Relaxed structures: GeO2

In GeO2, one Ge atom in 16 was replaced by Co or Se. All runs used one cell of 48 atoms, in which the atoms and the lattice relaxed.

Co substituting for Ge in GeO2 (P42/mnm), 1 in 16, spin-polarized, relaxed in HSE06:
{"group": "Fmmm", "cell": {"a": 11.414, "b": 12.489, "c": 12.529}, "sites": [["Co", "4a", 0, 0, 0], ["Ge", "4b", 0, 0, 0.5], ["Ge", "8c", 0, 0.25, 0.25], ["Ge", "8f", 0.25, 0.25, 0.25], ["Ge", "8g", 0.2496, 0, 0], ["Ge", "16n", 0.1247, 0, 0.2512], ["Ge", "16o", 0.1247, 0.2491, 0.5], ["O", "8i", 0, 0, 0.1581], ["O", "8i", 0, 0, 0.3494], ["O", "16j", 0.25, 0.25, 0.0964], ["O", "16m", 0, 0.2499, 0.4034], ["O", "16n", 0.2495, 0, 0.1532], ["O", "16o", 0.1235, 0.0957, 0], ["O", "16o", 0.1257, 0.0968, 0.5], ["O", "32p", 0.1252, 0.1535, 0.2506]]}

Co substituting for Ge in GeO2 (P42/mnm), 1 in 16, spin-polarized, relaxed in PBEsol (doubtful):
{"group": "Fmmm", "cell": {"a": 11.542, "b": 12.486, "c": 12.491}, "sites": [["Co", "4a", 0, 0, 0], ["Ge", "4b", 0, 0, 0.5], ["Ge", "8c", 0, 0.25, 0.25], ["Ge", "8f", 0.25, 0.25, 0.25], ["Ge", "8g", 0.2494, 0, 0], ["Ge", "16n", 0.1245, 0, 0.2491], ["Ge", "16o", 0.1252, 0.2481, 0], ["O", "8h", 0, 0.1492, 0], ["O", "8h", 0, 0.1555, 0.5], ["O", "16k", 0.25, 0.0968, 0.25], ["O", "16m", 0, 0.0971, 0.2502], ["O", "16n", 0.1244, 0, 0.0959], ["O", "16n", 0.1246, 0, 0.403], ["O", "16o", 0.2491, 0.1532, 0.5], ["O", "32p", 0.1249, 0.2492, 0.1531]]}

Co substituting for Ge in GeO2 (P42/mnm), 1 in 16, spin-polarized, relaxed in r2SCAN:
{"group": "Fmmm", "cell": {"a": 11.452, "b": 12.49, "c": 12.536}, "sites": [["Co", "4a", 0, 0, 0], ["Ge", "4b", 0, 0, 0.5], ["Ge", "8c", 0, 0.25, 0.25], ["Ge", "8f", 0.25, 0.25, 0.25], ["Ge", "8g", 0.2496, 0, 0], ["Ge", "16n", 0.1246, 0, 0.2513], ["Ge", "16o", 0.1246, 0.2492, 0.5], ["O", "8i", 0, 0, 0.1581], ["O", "8i", 0, 0, 0.3497], ["O", "16j", 0.25, 0.25, 0.0966], ["O", "16m", 0, 0.25, 0.4031], ["O", "16n", 0.2494, 0, 0.1531], ["O", "16o", 0.1239, 0.0962, 0], ["O", "16o", 0.1256, 0.097, 0.5], ["O", "32p", 0.1252, 0.1533, 0.2506]]}

Co substituting for Ge in GeO2 (P42/mnm), 1 in 16, spin-polarized, relaxed in r2SCAN+rVV10:
{"group": "Fmmm", "cell": {"a": 11.445, "b": 12.452, "c": 12.497}, "sites": [["Co", "4a", 0, 0, 0], ["Ge", "4b", 0, 0, 0.5], ["Ge", "8c", 0, 0.25, 0.25], ["Ge", "8f", 0.25, 0.25, 0.25], ["Ge", "8g", 0.2497, 0, 0], ["Ge", "16n", 0.1247, 0, 0.2512], ["Ge", "16o", 0.1246, 0.2493, 0.5], ["O", "8i", 0, 0, 0.1578], ["O", "8i", 0, 0, 0.3497], ["O", "16j", 0.25, 0.25, 0.0968], ["O", "16m", 0, 0.25, 0.097], ["O", "16n", 0.2494, 0, 0.1529], ["O", "16o", 0.124, 0.0964, 0], ["O", "16o", 0.1256, 0.0972, 0.5], ["O", "32p", 0.1252, 0.1531, 0.2505]]}

Se substituting for Ge in GeO2 (P42/mnm), 1 in 16, relaxed in HSE06:
{"group": "Fmmm", "cell": {"a": 11.525, "b": 12.506, "c": 12.538}, "sites": [["Ge", "4b", 0, 0, 0.5], ["Ge", "8c", 0, 0.25, 0.25], ["Ge", "8f", 0.25, 0.25, 0.25], ["Ge", "8g", 0.2469, 0, 0.5], ["Ge", "16n", 0.1257, 0, 0.253], ["Ge", "16o", 0.1257, 0.249, 0.5], ["O", "8i", 0, 0, 0.1596], ["O", "8i", 0, 0, 0.3493], ["O", "16j", 0.25, 0.25, 0.0973], ["O", "16m", 0, 0.2481, 0.0962], ["O", "16n", 0.2497, 0, 0.1535], ["O", "16o", 0.1239, 0.0969, 0.5], ["O", "16o", 0.1333, 0.0993, 0], ["O", "32p", 0.1249, 0.1534, 0.2511], ["Se", "4a", 0, 0, 0]]}

Se substituting for Ge in GeO2 (P42/mnm), 1 in 16, relaxed in r2SCAN+rVV10:
{"group": "Fmmm", "cell": {"a": 11.557, "b": 12.475, "c": 12.508}, "sites": [["Ge", "4b", 0, 0, 0.5], ["Ge", "8c", 0, 0.25, 0.25], ["Ge", "8f", 0.25, 0.25, 0.25], ["Ge", "8g", 0.2467, 0, 0.5], ["Ge", "16n", 0.1257, 0, 0.2531], ["Ge", "16o", 0.1257, 0.249, 0.5], ["O", "8i", 0, 0, 0.1598], ["O", "8i", 0, 0, 0.3497], ["O", "16j", 0.25, 0.25, 0.0977], ["O", "16m", 0, 0.2478, 0.0965], ["O", "16n", 0.2496, 0, 0.1531], ["O", "16o", 0.1238, 0.0972, 0.5], ["O", "16o", 0.134, 0.0998, 0], ["O", "32p", 0.1249, 0.153, 0.2511], ["Se", "4a", 0, 0, 0]]}

Se substituting for Ge in GeO2 (P42/mnm), 1 in 16, relaxed in HISS:
{"group": "Fmmm", "cell": {"a": 11.456, "b": 12.411, "c": 12.444}, "sites": [["Ge", "4b", 0, 0, 0.5], ["Ge", "8c", 0, 0.25, 0.25], ["Ge", "8f", 0.25, 0.25, 0.25], ["Ge", "8g", 0.2469, 0, 0.5], ["Ge", "16n", 0.1256, 0, 0.2529], ["Ge", "16o", 0.1257, 0.2491, 0.5], ["O", "8i", 0, 0, 0.1596], ["O", "8i", 0, 0, 0.3495], ["O", "16j", 0.25, 0.25, 0.0975], ["O", "16m", 0, 0.2481, 0.0964], ["O", "16n", 0.2497, 0, 0.1533], ["O", "16o", 0.1239, 0.0971, 0.5], ["O", "16o", 0.1335, 0.0995, 0], ["O", "32p", 0.1249, 0.1532, 0.2511], ["Se", "4a", 0, 0, 0]]}
